Relaxed structures: Au2P3

A uniaxial stress strained Au2P3 along [010]. Positive strain is tensile. The atoms and the rest of the lattice relaxed, so that the only stress is the imposed one.

Au2P3 (C2/m), relaxed in PBEsol (GPAW):
{"group": "C2/m", "cell": {"a": 5.852, "b": 14.533, "c": 4.678, "beta": 109.48}, "sites": [["Au", "4f", 0.25, 0.25, 0.5], ["Au", "4g", 0, 0.1075, 0], ["P", "4i", 0.19, 0.5, 0.4869], ["P", "8j", 0.1748, 0.3797, 0.185]]}

Au2P3 (C2/m), relaxed in LAK (VASP):
{"group": "C2/m", "cell": {"a": 5.993, "b": 14.538, "c": 4.837, "beta": 105.59}, "sites": [["Au", "4f", 0.25, 0.25, 0.5], ["Au", "4g", 0, 0.1108, 0], ["P", "4i", 0.172, 0.5, 0.4472], ["P", "8j", 0.1659, 0.3776, 0.1735]]}

Au2P3 (C2/m), relaxed in vdW-DF-cx (SIESTA):
{"group": "C2/m", "cell": {"a": 5.885, "b": 14.608, "c": 4.679, "beta": 109.9}, "sites": [["Au", "4f", 0.25, 0.25, 0.5], ["Au", "4g", 0, 0.1084, 0], ["P", "4i", 0.1932, 0.5, 0.4924], ["P", "8j", 0.1758, 0.3796, 0.1856]]}

Au2P3 (C2/m), -1.6% uniaxial strain along [010], relaxed in PBEsol (GPAW):
{"group": "C2/m", "cell": {"a": 5.859, "b": 14.299, "c": 4.725, "beta": 109.09}, "sites": [["Au", "4f", 0.25, 0.25, 0.5], ["Au", "4g", 0, 0.1078, 0], ["P", "4i", 0.1891, 0.5, 0.4837], ["P", "8j", 0.174, 0.3792, 0.1816]]}

Au2P3 (C2/m), -1.6% uniaxial strain along [010], relaxed in vdW-DF-cx (SIESTA):
{"group": "C2/m", "cell": {"a": 5.89, "b": 14.368, "c": 4.73, "beta": 109.54}, "sites": [["Au", "4f", 0.25, 0.25, 0.5], ["Au", "4g", 0, 0.1086, 0], ["P", "4i", 0.1924, 0.5, 0.4891], ["P", "8j", 0.175, 0.3792, 0.182]]}

Au2P3 (C2/m), -0.8% uniaxial strain along [010], relaxed in PBEsol (GPAW):
{"group": "C2/m", "cell": {"a": 5.856, "b": 14.416, "c": 4.701, "beta": 109.29}, "sites": [["Au", "4f", 0.25, 0.25, 0.5], ["Au", "4g", 0, 0.1076, 0], ["P", "4i", 0.1895, 0.5, 0.4853], ["P", "8j", 0.1744, 0.3795, 0.1833]]}

Au2P3 (C2/m), -0.8% uniaxial strain along [010], relaxed in vdW-DF-cx (SIESTA):
{"group": "C2/m", "cell": {"a": 5.888, "b": 14.485, "c": 4.705, "beta": 109.73}, "sites": [["Au", "4f", 0.25, 0.25, 0.5], ["Au", "4g", 0, 0.1085, 0], ["P", "4i", 0.1928, 0.5, 0.4908], ["P", "8j", 0.1755, 0.3794, 0.1838]]}

Au2P3 (C2/m), +0.8% uniaxial strain along [010], relaxed in PBEsol (GPAW):
{"group": "C2/m", "cell": {"a": 5.849, "b": 14.648, "c": 4.655, "beta": 109.66}, "sites": [["Au", "4f", 0.25, 0.25, 0.5], ["Au", "4g", 0, 0.1074, 0], ["P", "4i", 0.1905, 0.5, 0.4885], ["P", "8j", 0.1752, 0.3798, 0.1867]]}

Au2P3 (C2/m), +0.8% uniaxial strain along [010], relaxed in vdW-DF-cx (SIESTA):
{"group": "C2/m", "cell": {"a": 5.882, "b": 14.718, "c": 4.658, "beta": 110.06}, "sites": [["Au", "4f", 0.25, 0.25, 0.5], ["Au", "4g", 0, 0.1083, 0], ["P", "4i", 0.1936, 0.5, 0.4939], ["P", "8j", 0.1762, 0.3798, 0.1872]]}

Au2P3 (C2/m), +1.6% uniaxial strain along [010], relaxed in PBEsol (GPAW):
{"group": "C2/m", "cell": {"a": 5.846, "b": 14.765, "c": 4.632, "beta": 109.83}, "sites": [["Au", "4f", 0.25, 0.25, 0.5], ["Au", "4g", 0, 0.1073, 0], ["P", "4i", 0.191, 0.5, 0.4901], ["P", "8j", 0.1756, 0.38, 0.1883]]}

Au2P3 (C2/m), +1.6% uniaxial strain along [010], relaxed in LAK (VASP):
{"group": "C2/m", "cell": {"a": 5.985, "b": 14.768, "c": 4.797, "beta": 105.89}, "sites": [["Au", "4f", 0.25, 0.25, 0.5], ["Au", "4g", 0, 0.1106, 0], ["P", "4i", 0.1728, 0.5, 0.4496], ["P", "8j", 0.1665, 0.3782, 0.176]]}

Au2P3 (C2/m), +1.6% uniaxial strain along [010], relaxed in vdW-DF-cx (SIESTA):
{"group": "C2/m", "cell": {"a": 5.879, "b": 14.835, "c": 4.634, "beta": 110.21}, "sites": [["Au", "4f", 0.25, 0.25, 0.5], ["Au", "4g", 0, 0.1083, 0], ["P", "4i", 0.194, 0.5, 0.4954], ["P", "8j", 0.1765, 0.3799, 0.1889]]}

Au2P3 (C2/m), +1.6% uniaxial strain along [010], other dimensions held, relaxed in PBEsol (GPAW):
{"group": "C2/m", "cell": {"a": 5.853, "b": 14.765, "c": 4.677, "beta": 109.47}, "sites": [["Au", "4f", 0.25, 0.25, 0.5], ["Au", "4g", 0, 0.1075, 0], ["P", "4i", 0.1899, 0.5, 0.486], ["P", "8j", 0.1751, 0.3796, 0.1872]]}

Au2P3 (C2/m), +1.6% uniaxial strain along [010], other dimensions held, relaxed in vdW-DF-cx (SIESTA):
{"group": "C2/m", "cell": {"a": 5.886, "b": 14.835, "c": 4.68, "beta": 109.88}, "sites": [["Au", "4f", 0.25, 0.25, 0.5], ["Au", "4g", 0, 0.1082, 0], ["P", "4i", 0.1931, 0.5, 0.4915], ["P", "8j", 0.176, 0.3796, 0.1876]]}
